Relaxed structures: CsCo2As2

In CsCo2As2, every Cs atom was replaced by K, Rb, Sr or Ba. Each began in the structure of CsCo2As2, and the atoms and the lattice relaxed within its symmetry.

CsCo2As2 (I4/mmm), relaxed in PBEsol (GPAW):
{"group": "I4/mmm", "cell": {"a": 3.747, "c": 14.794}, "sites": [["As", "4e", 0, 0, 0.3391], ["Co", "4d", 0, 0.5, 0.25], ["Cs", "2a", 0, 0, 0]]}

KCo2As2 (I4/mmm), relaxed in PBEsol (GPAW):
{"group": "I4/mmm", "cell": {"a": 3.722, "c": 13.483}, "sites": [["As", "4e", 0, 0, 0.349], ["Co", "4d", 0, 0.5, 0.25], ["K", "2a", 0, 0, 0]]}

RbCo2As2 (I4/mmm), relaxed in r2SCAN (VASP):
{"group": "I4/mmm", "cell": {"a": 3.758, "c": 14.334}, "sites": [["As", "4e", 0, 0, 0.341], ["Co", "4d", 0, 0.5, 0.25], ["Rb", "2a", 0, 0, 0]]}

RbCo2As2 (I4/mmm), relaxed in PBEsol (GPAW):
{"group": "I4/mmm", "cell": {"a": 3.732, "c": 14.134}, "sites": [["As", "4e", 0, 0, 0.344], ["Co", "4d", 0, 0.5, 0.25], ["Rb", "2a", 0, 0, 0]]}

SrCo2As2 (I4/mmm), spin-polarized, relaxed in PBEsol (GPAW):
{"group": "I4/mmm", "cell": {"a": 3.899, "c": 11.554}, "sites": [["As", "4e", 0, 0, 0.3563], ["Co", "4d", 0, 0.5, 0.25], ["Sr", "2a", 0, 0, 0]]}

BaCo2As2 (I4/mmm), spin-polarized, relaxed in r2SCAN (VASP):
{"group": "I4/mmm", "cell": {"a": 3.979, "c": 12.424}, "sites": [["As", "4e", 0, 0, 0.3441], ["Ba", "2a", 0, 0, 0], ["Co", "4d", 0, 0.5, 0.25]]}

RbCo2As2 (I4/mmm), held on the lattice of CsCo2As2, relaxed in r2SCAN (VASP):
{"group": "I4/mmm", "cell": {"a": 3.784, "c": 15.046}, "sites": [["As", "4e", 0, 0, 0.3369], ["Co", "4d", 0, 0.5, 0.25], ["Rb", "2a", 0, 0, 0]]}

RbCo2As2 (I4/mmm), held on the lattice of CsCo2As2, relaxed in PBEsol (GPAW):
{"group": "I4/mmm", "cell": {"a": 3.747, "c": 14.797}, "sites": [["As", "4e", 0, 0, 0.3402], ["Co", "4d", 0, 0.5, 0.25], ["Rb", "2a", 0, 0, 0]]}
